Relaxed structures: ZnTe

Biaxial strain was applied to ZnTe in the (110) plane. Positive strain is tensile. The atoms and the rest of the lattice relaxed, so that the only stress is the imposed one.

ZnTe (F-43m), +0.5% biaxial strain in the (110) plane, relaxed in PBEsol:
{"group": "Imm2", "cell": {"a": 4.274, "b": 4.311, "c": 6.096}, "sites": [["Te", "2a", 0, 0, 0.8893], ["Zn", "2b", 0, 0.5, 0.6407]]}

ZnTe (F-43m), +1% biaxial strain in the (110) plane, relaxed in PBEsol:
{"group": "Imm2", "cell": {"a": 4.26, "b": 4.332, "c": 6.127}, "sites": [["Te", "2a", 0, 0, 0.8886], ["Zn", "2b", 0, 0.5, 0.6414]]}

ZnTe (F-43m), +1.5% biaxial strain in the (110) plane, relaxed in PBEsol:
{"group": "Imm2", "cell": {"a": 4.246, "b": 4.354, "c": 6.157}, "sites": [["Te", "2a", 0, 0, 0.888], ["Zn", "2b", 0, 0.5, 0.642]]}

ZnTe (F-43m), +1.5% biaxial strain in the (110) plane, other dimensions held, relaxed in PBEsol:
{"group": "Imm2", "cell": {"a": 4.289, "b": 4.354, "c": 6.157}, "sites": [["Te", "2a", 0, 0, 0.8889], ["Zn", "2b", 0, 0.5, 0.6411]]}
